Relaxed structures: In2GaP2Sb

Films of In2GaP2Sb with (100) faces were cut to different thicknesses. Each has the bulk's composition, and bare surfaces. Indices refer to the conventional cell of the ordered crystal (I-4m2). The in-plane lattice was held at the bulk's, and all atoms relaxed.

In2GaP2Sb (I-4m2), relaxed in r2SCAN+rVV10:
{"group": "I-4m2", "cell": {"a": 4.196, "c": 17.913}, "sites": [["Ga", "2b", 0, 0, 0.5], ["In", "4e", 0, 0, 0.1508], ["P", "4f", 0, 0.5, 0.5689], ["Sb", "2c", 0, 0.5, 0.25]]}

The (100) surface of In2GaP2Sb (I-4m2), 4.2 Å film, relaxed in r2SCAN:
12
Lattice="17.9958 0 0 0 4.2118 0 0 0 15.0953" pbc="T T F"
Sb 13.439 0 4.816
In 12.171 2.106 6.065
In 15.265 0 6.916
P 7.003 0 7.011
P 1.356 0 7.362
Ga 9.253 0 7.371
Ga 0.255 2.106 7.724
P 10.354 2.106 7.733
P 16.001 2.106 8.085
In 6.267 2.106 8.179
In 3.173 0 9.03
Sb 4.441 2.106 10.279

The (100) surface of In2GaP2Sb (I-4m2), 4.2 Å film, relaxed in PBEsol:
12
Lattice="17.8778 0 0 0 4.1971 0 0 0 15.0953" pbc="T T F"
Sb 13.329 0 4.97
In 12.085 2.099 6.241
P 6.986 0 6.882
In 15.163 0 7.051
P 1.341 0 7.178
Ga 9.199 0 7.447
Ga 0.26 2.099 7.648
P 10.28 2.099 7.917
In 6.224 2.099 8.044
P 15.925 2.099 8.213
In 3.146 0 8.855
Sb 4.39 2.099 10.125

The (100) surface of In2GaP2Sb (I-4m2), 4.2 Å film, relaxed in r2SCAN+rVV10:
12
Lattice="17.8991 0 0 0 4.1979 0 0 0 15.0953" pbc="T T F"
Sb 13.368 0 4.849
In 12.108 2.099 6.108
P 6.965 0 6.965
In 15.178 0 6.955
P 1.351 0 7.313
Ga 9.203 0 7.389
Ga 0.253 2.099 7.706
P 10.301 2.099 7.782
In 6.228 2.099 8.14
P 15.915 2.099 8.131
In 3.159 0 8.987
Sb 4.418 2.099 10.247

The (100) surface of In2GaP2Sb (I-4m2), 6.3 Å film, relaxed in r2SCAN:
18
Lattice="17.9958 0 0 0 4.2118 0 0 0 17.1906" pbc="T T F"
Sb 13.582 0 5.999
P 1.133 0 6.349
P 7.861 0 6.428
In 6.524 2.106 6.831
In 12.031 2.106 6.833
Ga 0.084 2.106 6.95
In 2.436 0 8.595
Ga 8.887 0 8.595
In 14.847 0 8.595
Sb 4.295 2.106 8.595
P 10.19 2.106 8.595
P 16.385 2.106 8.595
Ga 0.084 2.106 10.24
In 6.524 2.106 10.359
In 12.031 2.106 10.357
P 1.133 0 10.841
P 7.861 0 10.762
Sb 13.582 0 11.191

The (100) surface of In2GaP2Sb (I-4m2), 6.3 Å film, relaxed in PBEsol:
18
Lattice="17.8778 0 0 0 4.1971 0 0 0 17.1906" pbc="T T F"
Sb 13.519 0 5.99
P 1.104 0 6.335
P 7.852 0 6.419
In 6.53 2.099 6.893
In 11.966 2.099 6.857
Ga 0.071 2.099 6.979
In 2.297 0 8.595
Ga 8.82 0 8.595
In 14.716 0 8.595
Sb 4.264 2.099 8.595
P 10.132 2.099 8.595
P 16.24 2.099 8.595
Ga 0.071 2.099 10.212
In 6.53 2.099 10.297
In 11.966 2.099 10.333
P 7.852 0 10.772
P 1.104 0 10.856
Sb 13.519 0 11.201

The (100) surface of In2GaP2Sb (I-4m2), 6.3 Å film, relaxed in r2SCAN+rVV10:
18
Lattice="17.8991 0 0 0 4.1979 0 0 0 17.1906" pbc="T T F"
Sb 13.52 0 5.998
P 1.126 0 6.345
P 7.827 0 6.427
In 6.488 2.099 6.836
In 11.97 2.099 6.836
Ga 0.077 2.099 6.949
In 2.41 0 8.595
Ga 8.839 0 8.595
In 14.758 0 8.595
Sb 4.266 2.099 8.595
P 10.136 2.099 8.595
P 16.292 2.099 8.595
Ga 0.077 2.099 10.242
In 6.488 2.099 10.355
In 11.97 2.099 10.355
P 1.126 0 10.846
P 7.827 0 10.764
Sb 13.52 0 11.192

The (100) surface of In2GaP2Sb (I-4m2), 8.4 Å film, relaxed in r2SCAN:
24
Lattice="17.9958 0 0 0 4.2118 0 0 0 19.2858" pbc="T T F"
Sb 13.517 0 6.118
P 0.939 0 6.222
P 8.088 0 6.457
In 6.754 2.106 6.839
Ga 0.018 2.106 7.01
In 12.08 2.106 7.167
In 2.577 0 8.185
Sb 4.39 2.106 8.308
Ga 8.968 0 8.649
In 14.96 0 8.56
P 16.459 2.106 8.757
P 10.228 2.106 8.869
P 1.23 0 10.417
P 7.461 0 10.529
Ga 17.966 2.106 10.636
In 5.962 2.106 10.726
Sb 13.387 0 10.977
In 11.574 2.106 11.101
In 3.082 0 12.119
Ga 9.016 0 12.276
In 15.752 0 12.447
P 17.086 2.106 12.829
P 9.937 2.106 13.064
Sb 4.519 2.106 13.168

The (100) surface of In2GaP2Sb (I-4m2), 8.4 Å film, relaxed in PBEsol:
24
Lattice="17.8778 0 0 0 4.1971 0 0 0 19.2858" pbc="T T F"
Sb 13.44 0 6.131
P 0.934 0 6.214
P 8.044 0 6.456
In 6.715 2.099 6.867
Ga 0.02 2.099 7.022
In 12.019 2.099 7.202
In 2.546 0 8.186
Sb 4.352 2.099 8.317
In 14.856 0 8.572
Ga 8.906 0 8.652
P 16.341 2.099 8.767
P 10.154 2.099 8.878
P 1.216 0 10.408
P 7.402 0 10.519
Ga 17.845 2.099 10.634
In 5.917 2.099 10.714
Sb 13.291 0 10.969
In 11.485 2.099 11.1
In 3.08 0 12.084
Ga 8.959 0 12.264
In 15.653 0 12.419
P 16.983 2.099 12.83
P 9.873 2.099 13.072
Sb 4.501 2.099 13.155

The (100) surface of In2GaP2Sb (I-4m2), 8.4 Å film, relaxed in r2SCAN+rVV10:
24
Lattice="17.8991 0 0 0 4.1979 0 0 0 19.2858" pbc="T T F"
Sb 13.451 0 6.121
P 0.923 0 6.215
P 8.062 0 6.455
In 6.727 2.099 6.848
Ga 0.009 2.099 7.013
In 12.02 2.099 7.179
In 2.556 0 8.177
Sb 4.364 2.099 8.308
In 14.871 0 8.566
Ga 8.923 0 8.651
P 16.365 2.099 8.766
P 10.175 2.099 8.879
P 1.225 0 10.406
P 7.415 0 10.519
Ga 17.873 2.099 10.635
In 5.921 2.099 10.72
Sb 13.314 0 10.978
In 11.506 2.099 11.109
In 3.071 0 12.107
Ga 8.958 0 12.273
In 15.676 0 12.438
P 17.012 2.099 12.831
P 9.872 2.099 13.07
Sb 4.501 2.099 13.165

The (100) surface of In2GaP2Sb (I-4m2), 10.5 Å film, relaxed in r2SCAN:
30
Lattice="17.9958 0 0 0 4.2118 0 0 0 21.3811" pbc="T T F"
Sb 13.557 0 5.942
P 1.2 0 6.364
P 7.934 0 6.494
In 6.622 2.106 6.872
In 12.105 2.106 6.974
Ga 0.22 2.106 7.05
In 15.056 0 8.361
In 2.553 0 8.549
Sb 4.365 2.106 8.482
Ga 8.942 0 8.638
P 10.198 2.106 8.635
P 16.525 2.106 8.664
P 1.104 0 10.691
P 7.662 0 10.691
Sb 13.479 0 10.691
In 6.143 2.106 10.691
In 11.699 2.106 10.691
Ga 17.801 2.106 10.691
Ga 8.942 0 12.743
P 10.198 2.106 12.746
P 16.525 2.106 12.718
In 2.553 0 12.832
Sb 4.365 2.106 12.899
In 15.056 0 13.02
Ga 0.22 2.106 14.331
In 12.105 2.106 14.407
In 6.622 2.106 14.509
P 7.934 0 14.887
P 1.2 0 15.017
Sb 13.557 0 15.439

The (100) surface of In2GaP2Sb (I-4m2), 10.5 Å film, relaxed in PBEsol:
30
Lattice="17.8778 0 0 0 4.1971 0 0 0 21.3811" pbc="T T F"
Sb 13.47 0 5.955
P 1.217 0 6.364
P 7.886 0 6.505
In 6.58 2.099 6.91
In 12.04 2.099 7.012
Ga 0.237 2.099 7.065
In 14.955 0 8.362
Sb 4.324 2.099 8.5
In 2.52 0 8.568
Ga 8.879 0 8.65
P 10.124 2.099 8.645
P 16.41 2.099 8.664
P 1.077 0 10.691
P 7.606 0 10.691
Sb 13.399 0 10.691
In 6.102 2.099 10.691
In 11.623 2.099 10.691
Ga 17.669 2.099 10.691
Ga 8.879 0 12.731
P 10.124 2.099 12.736
P 16.41 2.099 12.717
In 2.52 0 12.813
Sb 4.324 2.099 12.881
In 14.955 0 13.019
Ga 0.237 2.099 14.316
In 12.04 2.099 14.369
In 6.58 2.099 14.471
P 7.886 0 14.876
P 1.217 0 15.017
Sb 13.47 0 15.427

The (100) surface of In2GaP2Sb (I-4m2), 10.5 Å film, relaxed in r2SCAN+rVV10:
30
Lattice="17.8991 0 0 0 4.1979 0 0 0 21.3811" pbc="T T F"
Sb 13.491 0 5.946
P 1.199 0 6.363
P 7.899 0 6.497
In 6.586 2.099 6.883
In 12.045 2.099 6.987
Ga 0.219 2.099 7.051
In 14.973 0 8.363
Sb 4.337 2.099 8.491
In 2.531 0 8.557
Ga 8.893 0 8.643
P 10.142 2.099 8.641
P 16.435 2.099 8.667
P 1.09 0 10.691
P 7.619 0 10.691
Sb 13.411 0 10.691
In 6.107 2.099 10.691
In 11.636 2.099 10.691
Ga 17.699 2.099 10.691
Ga 8.893 0 12.738
P 10.142 2.099 12.74
P 16.435 2.099 12.714
In 2.531 0 12.824
Sb 4.337 2.099 12.89
In 14.973 0 13.018
Ga 0.219 2.099 14.33
In 12.045 2.099 14.395
In 6.586 2.099 14.498
P 7.899 0 14.884
P 1.199 0 15.018
Sb 13.491 0 15.435
